Relaxed structures: GaAl3PSb3

In GaAl3PSb3, a fraction x of the Sb atoms was replaced by As. Every composition used one cell of 8 atoms with 3 of these sites, and the atoms and the lattice relaxed.

GaAl3PAs3 (Amm2), relaxed in PBE (VASP):
{"group": "Amm2", "cell": {"a": 4.017, "b": 8.031, "c": 11.343}, "sites": [["Al", "2a", 0, 0, 0.0049], ["Al", "4e", 0.5, 0.2441, 0.2477], ["As", "2b", 0.5, 0, 0.6263], ["As", "4d", 0, 0.2487, 0.8745], ["Ga", "2a", 0, 0, 0.4997], ["P", "2b", 0.5, 0, 0.1246]]}
